Relaxed structures: LuCuO2

One point defect at a time was put into LuCuO2: Cu-on-Lu antisite; He interstitial. The perfect cell has 32 atoms. Its lattice was held, and the atoms relaxed.

LuCuO2 (P63/mmc), relaxed in HSE06:
{"group": "P6_3/mmc", "cell": {"a": 3.445, "c": 11.42}, "sites": [["Cu", "2c", "1/3", "2/3", 0.25], ["Lu", "2a", 0, 0, 0], ["O", "4f", "1/3", "2/3", 0.0903]]}

LuCuO2 (P63/mmc), relaxed in r2SCAN+D3(BJ)-ATM:
{"group": "P6_3/mmc", "cell": {"a": 3.416, "c": 11.372}, "sites": [["Cu", "2c", "1/3", "2/3", 0.25], ["Lu", "2a", 0, 0, 0], ["O", "4f", "1/3", "2/3", 0.0906]]}

A neutral Cu-on-Lu antisite in LuCuO2 (P63/mmc), 32-atom cell, spin-polarized, relaxed in HSE06:
{"group": "P-3m1", "cell": {"a": 6.89, "c": 11.42}, "sites": [["Cu", "1a", 0, 0, 0], ["Cu", "2d", "1/3", "2/3", 0.7512], ["Cu", "6i", 0.1575, 0.315, 0.2473], ["Lu", "1b", 0, 0, 0.5], ["Lu", "3e", 0, 0.5, 0], ["Lu", "3f", 0, 0.5, 0.5], ["O", "2d", "1/3", "2/3", 0.5907], ["O", "2d", "1/3", "2/3", 0.9118], ["O", "6i", 0.1584, 0.3167, 0.0879], ["O", "6i", 0.1664, 0.3327, 0.4081]]}

A neutral Cu-on-Lu antisite in LuCuO2 (P63/mmc), 32-atom cell, spin-polarized, relaxed in PBEsol:
{"group": "P-3m1", "cell": {"a": 6.833, "c": 11.312}, "sites": [["Cu", "1a", 0, 0, 0], ["Cu", "2d", "1/3", "2/3", 0.7507], ["Cu", "6i", 0.1566, 0.3131, 0.2475], ["Lu", "1b", 0, 0, 0.5], ["Lu", "3e", 0, 0.5, 0], ["Lu", "3f", 0, 0.5, 0.5], ["O", "2d", "1/3", "2/3", 0.5903], ["O", "2d", "1/3", "2/3", 0.9107], ["O", "6i", 0.1611, 0.3222, 0.0894], ["O", "6i", 0.1663, 0.3327, 0.4081]]}

A neutral Cu-on-Lu antisite in LuCuO2 (P63/mmc), 32-atom cell, spin-polarized, relaxed in r2SCAN:
{"group": "P-3m1", "cell": {"a": 6.854, "c": 11.378}, "sites": [["Cu", "1a", 0, 0, 0], ["Cu", "2d", "1/3", "2/3", 0.7508], ["Cu", "6i", 0.157, 0.314, 0.2474], ["Lu", "1b", 0, 0, 0.5], ["Lu", "3e", 0, 0.5, 0], ["Lu", "3f", 0, 0.5, 0.5], ["O", "2d", "1/3", "2/3", 0.5905], ["O", "2d", "1/3", "2/3", 0.9106], ["O", "6i", 0.1606, 0.3213, 0.0894], ["O", "6i", 0.1663, 0.3326, 0.4079]]}

A neutral Cu-on-Lu antisite in LuCuO2 (P63/mmc), 32-atom cell, spin-polarized, relaxed in r2SCAN+D3(BJ)-ATM:
{"group": "P-3m1", "cell": {"a": 6.833, "c": 11.372}, "sites": [["Cu", "1a", 0, 0, 0], ["Cu", "2d", "1/3", "2/3", 0.7508], ["Cu", "6i", 0.1564, 0.3128, 0.2474], ["Lu", "1b", 0, 0, 0.5], ["Lu", "3e", 0, 0.5, 0], ["Lu", "3f", 0, 0.5, 0.5], ["O", "2d", "1/3", "2/3", 0.5906], ["O", "2d", "1/3", "2/3", 0.9106], ["O", "6i", 0.1602, 0.3204, 0.0893], ["O", "6i", 0.1663, 0.3326, 0.4078]]}

A neutral He interstitial in LuCuO2 (P63/mmc), 32-atom cell, relaxed in HSE06:
{"group": "P3m1", "cell": {"a": 6.89, "c": 11.42}, "sites": [["Cu", "1a", 0, 0, 0.7524], ["Cu", "1b", "1/3", "2/3", 0.2524], ["Cu", "3d", 0.0063, 0.5032, 0.7524], ["Cu", "3d", 0.3861, 0.193, 0.2524], ["He", "1a", 0, 0, 0.253], ["Lu", "1c", "2/3", "1/3", 0.5067], ["Lu", "1c", "2/3", "1/3", 0.9981], ["Lu", "3d", 0.1667, 0.3334, 0.0034], ["Lu", "3d", 0.1667, 0.3334, 0.5014], ["O", "1a", 0, 0, 0.5919], ["O", "1a", 0, 0, 0.9129], ["O", "1b", "1/3", "2/3", 0.0934], ["O", "1b", "1/3", "2/3", 0.4113], ["O", "3d", 0.004, 0.502, 0.9117], ["O", "3d", 0.004, 0.502, 0.5931], ["O", "3d", 0.3388, 0.1694, 0.0925], ["O", "3d", 0.3388, 0.1694, 0.4123]]}

A neutral He interstitial in LuCuO2 (P63/mmc), 32-atom cell, relaxed in PBEsol:
{"group": "P3m1", "cell": {"a": 6.833, "c": 11.312}, "sites": [["Cu", "1a", 0, 0, 0.7524], ["Cu", "1b", "1/3", "2/3", 0.2524], ["Cu", "3d", 0.0105, 0.5052, 0.7524], ["Cu", "3d", 0.4023, 0.2012, 0.2524], ["He", "1a", 0, 0, 0.2524], ["Lu", "1c", "2/3", "1/3", 0.5062], ["Lu", "1c", "2/3", "1/3", 0.9986], ["Lu", "3d", 0.1666, 0.3331, 0.0037], ["Lu", "3d", 0.1666, 0.3331, 0.5012], ["O", "1a", 0, 0, 0.5919], ["O", "1a", 0, 0, 0.913], ["O", "1b", "1/3", "2/3", 0.0936], ["O", "1b", "1/3", "2/3", 0.4112], ["O", "3d", 0.0042, 0.5021, 0.593], ["O", "3d", 0.0043, 0.5021, 0.9118], ["O", "3d", 0.338, 0.169, 0.4115], ["O", "3d", 0.3381, 0.169, 0.0934]]}

A neutral He interstitial in LuCuO2 (P63/mmc), 32-atom cell, relaxed in r2SCAN:
{"group": "P3m1", "cell": {"a": 6.854, "c": 11.378}, "sites": [["Cu", "1a", 0, 0, 0.7524], ["Cu", "1b", "1/3", "2/3", 0.2524], ["Cu", "3d", 0.0093, 0.5046, 0.7524], ["Cu", "3d", 0.3993, 0.1996, 0.2524], ["He", "1a", 0, 0, 0.2525], ["Lu", "1c", "2/3", "1/3", 0.5071], ["Lu", "1c", "2/3", "1/3", 0.9977], ["Lu", "3d", 0.1665, 0.3331, 0.0038], ["Lu", "3d", 0.1665, 0.3331, 0.501], ["O", "1a", 0, 0, 0.592], ["O", "1a", 0, 0, 0.9128], ["O", "1b", "1/3", "2/3", 0.0938], ["O", "1b", "1/3", "2/3", 0.411], ["O", "3d", 0.0045, 0.5022, 0.5932], ["O", "3d", 0.0045, 0.5023, 0.9116], ["O", "3d", 0.3387, 0.1693, 0.4116], ["O", "3d", 0.3387, 0.1693, 0.0932]]}

A neutral He interstitial in LuCuO2 (P63/mmc), 32-atom cell, relaxed in r2SCAN+D3(BJ)-ATM:
{"group": "P3m1", "cell": {"a": 6.833, "c": 11.372}, "sites": [["Cu", "1a", 0, 0, 0.7524], ["Cu", "1b", "1/3", "2/3", 0.2524], ["Cu", "3d", 0.0091, 0.5045, 0.7524], ["Cu", "3d", 0.4001, 0.2, 0.2524], ["He", "1a", 0, 0, 0.2523], ["Lu", "1c", "2/3", "1/3", 0.5072], ["Lu", "1c", "2/3", "1/3", 0.9976], ["Lu", "3d", 0.1665, 0.333, 0.5009], ["Lu", "3d", 0.1665, 0.333, 0.0039], ["O", "1a", 0, 0, 0.5921], ["O", "1a", 0, 0, 0.9128], ["O", "1b", "1/3", "2/3", 0.0939], ["O", "1b", "1/3", "2/3", 0.411], ["O", "3d", 0.0045, 0.5023, 0.5933], ["O", "3d", 0.0045, 0.5023, 0.9116], ["O", "3d", 0.3385, 0.1693, 0.4115], ["O", "3d", 0.3385, 0.1693, 0.0933]]}
